WCrPN (P3m1)

WCrPN was derived from WMoN2 (P3m1; itself made from MoN by substitution) by replacing Mo by Cr, then replacing 50% of the N by P in an ordered pattern.

Structure relaxed by PBE in the program VASP. Relaxed separately: the machine-learned potential PET-OMat-S.

Computing times, on virtual CPUs of a shared server
Method | k-points | One run
PBE (VASP) | 15×15×4 | 2.2 min on 2 CPUs
r2SCAN (VASP) | 15×15×4 | 7.4 min on 2 CPUs
PET-OMat-S | n/a | under 1 s on 1 CPU
One run is the wall time to compute the 8-atom cell from scratch, at fixed geometry with those k-points, plus any analysis of its bands, orbitals and charges, which differs between methods.

The density of states is a broadened average over interpolated bands, and can be 20% or more from the value at the Fermi level itself. The properties listed below are for a state without spin. A further run found that under PBE a magnetic state lies lower, so the missing moment comes from the set-up and isn't that functional's prediction. The formation energy's elemental references include orthorhombic P.

Trigonal, P3m1 (No. 156), with a = 2.942 Å, c = 12.063 Å
N 1b (1/3, 2/3, 0.3880), 1c (2/3, 1/3, 0.8627)
P 1c (2/3, 1/3, 0.6259), 1b (1/3, 2/3, 0.1284)
Cr 1a (0, 0, 0.7564), 1a (0, 0, 0.4902)
W 1a (0, 0, 0.2726), 1a (0, 0, 0.9757)

Method | Formation energy (eV/atom) | Volume per atom (Å³) | Bulk modulus (GPa) | Density of states within 0.4 eV of E_F (states/eV per atom)
PBE | −0.257 | 11.31 | n/a | 0.68
PET-OMat-S | −0.298 | 11.36 | 230 | n/a

It has no band gap in PBE, and the states at the Fermi level are mainly Cr d and W d.

At 0 K, PET-OMat-S finds it unstable, with imaginary vibration in a supercell of 32 atoms (down to 98i cm⁻¹). Its PBE energy of mixing from WCrN2 and WCrP2 in the P3m1 structure is +141 meV/atom, with no moment.